Monoclinic Sc4PTe4 from first principles

Sc4PTe4 was modelled from Sc4SbTe4 (C2/m) by replacing Sb by P.

Our DFT code relaxed the cell in r2SCAN, with our DFT code's soft PAW datasets, plane waves to 500 eV, Gaussian smearing of 0.1 eV. A copy was also relaxed with the hybrid HSE06 (our DFT code), PBEsol (our DFT code) and the machine-learned potential PET-MAD-S 1.6.

Computing times, on virtual CPUs of a shared Intel Xeon server
Method | k-points | One run
r2SCAN (our DFT code) | 7×7×7 | 3.8 min on 1 CPU
PBEsol (our DFT code) | 7×7×7 | 2.2 min on 1 CPU
OFR2 (VASP) | 7×7×7 | not given
HSE06 (our DFT code) | 7×7×7 | 71 s on 12 CPUs
PET-MAD-S 1.6 | n/a | under 1 s on 1 CPU
One run is the wall time to compute the 9-atom cell from scratch, at fixed geometry with those k-points, plus any analysis of its bands, orbitals and charges, which differs between methods.

The formation energy's elemental references include orthorhombic P. HSE06 tends to make a metal's bands too wide and its moments too large, so a GGA is often nearer to measurement. The density of states is a broadened average over interpolated bands, and can be 20% or more from the value at the Fermi level itself.

The crystal is monoclinic (C2/m). Its primitive cell in extended XYZ format, in Å:
9
Lattice="0 -4.0173 0 3.4035 2.0087 5.8463 -6.5841 2.0087 5.8202" pbc="T T T"
Sc -1.628 0 9.464
Sc -1.553 0 2.202
Sc -5.103 0 6.832
Sc 1.922 0 4.834
P 0 0 0
Te 0.081 -2.009 3.574
Te -3.261 2.009 8.093
Te 0.066 0 7.013
Te -3.247 0 4.653

Formation energy (eV/atom): r2SCAN gives −1.510, HSE06 gives −1.507, PBEsol gives −1.335, PET-MAD-S 1.6 gives −1.518
Volume per atom (Å³): r2SCAN gives 26.02, HSE06 gives 25.68, PBEsol gives 24.68, PET-MAD-S 1.6 gives 26.09
Bulk modulus (GPa): PET-MAD-S 1.6 gives 50
Density of states at E_F (states/eV per atom): r2SCAN gives 0.35, HSE06 gives 0.28, PBEsol gives 0.34
Highest phonon at Γ (cm⁻¹): r2SCAN gives 291, PBEsol gives 301, PET-MAD-S 1.6 gives 295

It has no band gap in r2SCAN, and the states at the Fermi level are mainly Sc d. It has none in HSE06 either.

At 0 K, r2SCAN finds no imaginary vibration at the zone centre.